Relaxed structures: Nb6AlIn

One point defect at a time was put into Nb6AlIn: Nb-on-In antisite; Al vacancy. The perfect cell has 32 atoms. Its lattice was held, and the atoms relaxed.

A neutral Nb-on-In antisite in Nb6AlIn (Pm-3), 32-atom cell, relaxed in r2SCAN (VASP):
{"group": "Im-3", "cell": {"a": 10.485}, "sites": [["Al", "8c", 0.25, 0.25, 0.25], ["In", "6b", 0, 0, 0.5], ["Nb", "2a", 0, 0, 0], ["Nb", "24g", 0, 0.1261, 0.2479], ["Nb", "24g", 0, 0.3727, 0.2498]]}

A neutral Nb-on-In antisite in Nb6AlIn (Pm-3), 32-atom cell, relaxed in PBEsol (GPAW):
{"group": "Im-3", "cell": {"a": 10.395}, "sites": [["Al", "8c", 0.25, 0.25, 0.25], ["In", "6b", 0, 0, 0.5], ["Nb", "2a", 0, 0, 0], ["Nb", "24g", 0, 0.126, 0.2481], ["Nb", "24g", 0, 0.3727, 0.2498]]}

A neutral Al vacancy in Nb6AlIn (Pm-3), 32-atom cell, relaxed in r2SCAN (VASP):
{"group": "Im-3", "cell": {"a": 10.485}, "sites": [["Al", "6b", 0, 0, 0.5], ["In", "8c", 0.25, 0.25, 0.25], ["Nb", "24g", 0, 0.2491, 0.3773], ["Nb", "24g", 0, 0.2569, 0.119]]}

A neutral Al vacancy in Nb6AlIn (Pm-3), 32-atom cell, relaxed in PBEsol (GPAW):
{"group": "Im-3", "cell": {"a": 10.395}, "sites": [["Al", "6b", 0, 0, 0.5], ["In", "8c", 0.25, 0.25, 0.25], ["Nb", "24g", 0, 0.2497, 0.3774], ["Nb", "24g", 0, 0.2537, 0.1194]]}
